Computed properties of Mg4IrCuSn2 (P-6m2)

This crystal was derived from Mg4IrRhSn2 (P-6m2) by replacing Rh by Cu.

r2SCAN: meta-GGA DFT (our DFT code), gave the structure
PBEsol: plane-wave DFT (our DFT code), relaxed for itself
PET-OMAD-S: machine-learned potential, relaxed for itself
rVV10: plane-wave DFT (VASP), relaxed for itself

Computing times, on virtual CPUs of a shared AMD EPYC server
Method | k-points | One run
r2SCAN (our DFT code) | 10×10×5 | 83 s on 1 CPU
r2SCAN (GPAW) | 10×10×5 | not given
PBEsol (our DFT code) | 10×10×5 | 42 s on 1 CPU
rVV10 (VASP) | 10×10×5 | not given
MS-PBEl (VASP) | 10×10×5 | not given
LAK (VASP) | 10×10×5 | not given
HSE06 (our DFT code) | 8×8×4 | 49 s on 6 CPUs
HISS (our DFT code) | 8×8×4 | 64 s on 6 CPUs
PET-OMAD-S | n/a | under 1 s on 1 CPU
One run is the wall time to compute the 8-atom cell from scratch, at fixed geometry with those k-points, plus any analysis of its bands, orbitals and charges, which differs between methods.

The density of states is a broadened average over interpolated bands, and can be 20% or more from the value at the Fermi level itself.

Property | Method and value
Formation energy (eV/atom) | r2SCAN gives −0.275, PBEsol gives −0.268, PET-OMAD-S gives −0.264, rVV10 gives −0.217
Volume per atom (Å³) | r2SCAN gives 19.25, PBEsol gives 19.06, PET-OMAD-S gives 19.04, rVV10 gives 20.01
Bulk modulus (GPa) | PBEsol gives 81, PET-OMAD-S gives 76
Density of states at E_F (states/eV per atom) | r2SCAN gives 0.24, PBEsol gives 0.28, rVV10 gives 0.31
Highest phonon at Γ (cm⁻¹) | PBEsol gives 295, PET-OMAD-S gives 290

It has no band gap in r2SCAN. It has none in HSE06 or HISS either.

At 0 K, PBEsol finds an imaginary vibration in a supercell of 144 atoms, which may only come from too few k-points.

The crystal is hexagonal (P-6m2). Its primitive cell in POSCAR format:
Mg4IrCuSn2
1.0
4.544 0 0
-2.272 3.9352 0
0 0 8.6135
Mg Cu Sn Ir
4 1 2 1
Direct
0 0 0.3351
0 0 0.6649
0.3333 0.6667 0.1821
0.3333 0.6667 0.8179
0 0 0
0.6667 0.3333 0
0.6667 0.3333 0.5
0.3333 0.6667 0.5